Relaxed structures: TiTa2NbC4

The amount of Ge in TiTa2NbC4 was varied, by putting it in place of one C atom (next to 1 Nb, 4 Ta and 1 Ti) in cells of 32, 16 and 8 atoms. In each cell the atoms and the lattice relaxed.

Ge substituting for C (next to 1 Nb, 4 Ta and 1 Ti) in TiTa2NbC4 (Cmmm), 6.25% Ge, relaxed in LDA (VASP):
{"group": "Fmm2", "cell": {"a": 6.298, "b": 12.592, "c": 17.689}, "sites": [["C", "4a", 0, 0, 0.3766], ["C", "4a", 0, 0, 0.626], ["C", "4a", 0, 0, 0.8713], ["C", "8c", 0, 0.244, 0.1231], ["C", "8c", 0, 0.2499, 0.3761], ["C", "16e", 0.2493, 0.127, 0.4993], ["C", "16e", 0.2494, 0.123, 0.7504], ["Ge", "4a", 0, 0, 0.1297], ["Nb", "4a", 0, 0, 0.4993], ["Nb", "4a", 0, 0, 0.9917], ["Nb", "8c", 0, 0.2492, 0.2511], ["Ta", "16e", 0.2301, 0.1342, 0.6241], ["Ta", "16e", 0.2497, 0.1266, 0.875], ["Ti", "4a", 0, 0, 0.2622], ["Ti", "4a", 0, 0, 0.7509], ["Ti", "8c", 0, 0.2491, 0.9982]]}

Ge substituting for C (next to 1 Nb, 4 Ta and 1 Ti) in TiTa2NbC4 (Cmmm), 12.5% Ge, relaxed in LDA (VASP):
16
Lattice="6.3794 0 0 0 0 6.3811 3.1897 -4.468 3.1906" pbc="T T T"
Nb 3.19 -4.466 3.191
Ge 6.379 -2.304 3.191
C 3.19 -2.21 3.191
C 4.803 -4.464 4.783
C 7.956 -4.464 4.783
Ta 1.704 -2.223 4.896
Ta 4.675 -2.223 4.896
Ti 6.379 -4.467 6.381
Nb 3.19 -4.346 6.381
C 3.19 -2.205 6.381
C 6.379 -2.243 6.381
Ti 3.19 -0.16 6.381
Ta 1.704 -2.223 7.867
Ta 4.675 -2.223 7.867
C 4.803 -4.464 7.979
C 7.956 -4.464 7.979

Ge substituting for C (next to 1 Nb, 4 Ta and 1 Ti) in TiTa2NbC4 (Cmmm), 25% Ge, relaxed in LDA (VASP):
8
Lattice="0 0 3.2019 3.3289 -4.5607 0 3.3289 4.5607 0" pbc="T T T"
Nb 3.329 -4.428 0
C 3.329 -2.249 0
Ti 3.329 -0.164 0
Ge 3.329 2.22 0
Ta 1.901 -2.258 1.601
Ta 4.757 -2.258 1.601
C 1.67 0.008 1.601
C 4.987 0.008 1.601
